Na3Li3NiO4 (P63mc)

The starting structure is that of Na6MnO4 (P63mc), with Mn replaced by Ni, and the Na on one of its sites replaced by Li.

Method
VASP relaxed the atoms and the lattice in PBE+U, with PBE PAW potentials (Li_sv, O, Na_pv, Ni_pv), a 520 eV cutoff, Gaussian smearing of 0.05 eV, U = 6.2 eV on Ni d and 4×4×4 k-points along the computed cell's own vectors. r2SCAN was run once at that geometry, with no U, from the same starting spins. The spins are collinear and spin–orbit coupling is left out, so no moment has an orbital part. An atom's moment is the part within a sphere round it, so the atoms' moments needn't add up to the cell's. In a test, such moments on V to Ni lay typically 0.2 to 0.4 μB from measured ordered moments. In a test, a search of spin orders like the one below ended with antiparallel spins for three in four known antiferromagnets, and with parallel ones for seven in eight ferromagnets.

Computing times, on virtual CPUs of a shared Intel Xeon server
Method | k-points | Work | Runs | Total CPU time
PBE+U (VASP) | 4×4×4 | 1 cell of 22 atoms, relaxed | 3 | 25 min
r2SCAN (VASP) | 4×4×4 | 1 cell of 22 atoms, fixed geometry | 1 | 25 min
A total includes any relaxation, mostly from another method's geometry, and further runs for band edges, spin states, other properties or references, whose cells and meshes can differ.

The PBE+U formation energy is against the pure elements, each relaxed by the same method but with no U on Ni. It includes the fitted corrections of Wang et al. (2021) that the Materials Project uses: −0.687 eV for each O and −2.541 eV for each Ni. In a test on known compounds, such values lay typically 0.05 eV per atom from measured enthalpies, and over 0.18 in one case of ten. It doesn't show whether the crystal is stable against other compounds.

Structure
The crystal is hexagonal (P63mc). Its 22-atom cell in fractional coordinates:
a, b, c = 7.523, 7.523, 5.345 Å; α, β, γ = 90°, 90°, 120°
Li 0.5604 0.1208 0.6187
Li 0.4396 0.5604 0.1187
Li 0.8792 0.4396 0.6187
Li 0.5604 0.4396 0.6187
Li 0.1208 0.5604 0.1187
Li 0.4396 0.8792 0.1187
O 0.6667 0.3333 0.8751
O 0.3333 0.6667 0.3751
O 0.1959 0.8041 0.912
O 0.3919 0.1959 0.412
O 0.8041 0.6081 0.412
O 0.1959 0.3919 0.912
O 0.6081 0.8041 0.912
O 0.8041 0.1959 0.412
Na 0.148 0.852 0.4635
Na 0.296 0.148 0.9635
Na 0.852 0.704 0.9635
Na 0.852 0.148 0.9635
Na 0.704 0.852 0.4635
Na 0.148 0.296 0.4635
Ni 0.6667 0.3333 0.2356
Ni 0.3333 0.6667 0.7356

Spin moments in μB, in the same order of atoms:
PBE+U: 0.00 0.00 0.00 0.00 0.00 0.00 0.05 0.05 0.04 0.04 0.04 0.04 0.04 0.04 0.00 0.00 0.00 0.00 0.00 0.00 1.74 1.74
r2SCAN: 0.00 0.00 0.00 0.00 0.00 0.00 0.08 0.08 0.07 0.07 0.07 0.07 0.07 0.07 0.00 0.00 0.00 0.00 0.00 0.00 1.58 1.58

Results
Property | Method and value
Net spin moment of the 22-atom cell | PBE+U gives 4.00 μB, r2SCAN gives 4.00 μB
Formation energy | PBE+U gives −1.608 eV/atom
Volume | PBE+U gives 11.91 Å³ per atom

In PBE+U the state given has parallel spins, and a gap at the computed k-points. Its spins started with sizes of 3 μB on Ni. The crystal was first relaxed from a start with parallel spins, and one other pattern of signs was then tried at that geometry. The first state is the one given. The other had antiparallel spins that cancel, and lay within 1 meV per atom of Ni of it, above or below. So small a difference leaves the true order open. The relaxation kept the symmetry of the atoms and their starting spins. Any distortions of under 0.02 Å were then averaged out.